Relaxed structures: NiCuAl2

The amount of Pt in NiCuAl2 was varied, by putting it in place of one Cu atom in cells of 32 and 16 atoms. In each cell the atoms and the lattice relaxed.

Pt substituting for Cu in NiCuAl2 (P4/mmm), 12.5% Pt, relaxed in PBE (VASP):
{"group": "I4/mmm", "cell": {"a": 8.293, "c": 11.906}, "sites": [["Al", "16n", 0, 0.2508, 0.3691], ["Al", "16n", 0, 0.2513, 0.1322], ["Cu", "2b", 0, 0, 0.5], ["Cu", "4c", 0, 0.5, 0], ["Cu", "8h", 0.248, 0.248, 0.5], ["Ni", "4d", 0, 0.5, 0.25], ["Ni", "4e", 0, 0, 0.2535], ["Ni", "8f", 0.25, 0.25, 0.25], ["Pt", "2a", 0, 0, 0]]}

Pt substituting for Cu in NiCuAl2 (P4/mmm), 25% Pt, relaxed in PBE (VASP):
{"group": "I4/mmm", "cell": {"a": 5.886, "c": 11.901}, "sites": [["Al", "16m", 0.2473, 0.2473, 0.368], ["Cu", "2b", 0, 0, 0.5], ["Cu", "4c", 0, 0.5, 0], ["Ni", "4d", 0, 0.5, 0.25], ["Ni", "4e", 0, 0, 0.249], ["Pt", "2a", 0, 0, 0]]}

Pt substituting for Cu in NiCuAl2 (P4/mmm), 25% Pt, relaxed in LDA (GPAW):
{"group": "I4/mmm", "cell": {"a": 5.768, "c": 11.655}, "sites": [["Al", "16m", 0.2463, 0.2463, 0.1319], ["Cu", "2a", 0, 0, 0], ["Cu", "4c", 0, 0.5, 0], ["Ni", "4d", 0, 0.5, 0.25], ["Ni", "4e", 0, 0, 0.2524], ["Pt", "2b", 0, 0, 0.5]]}
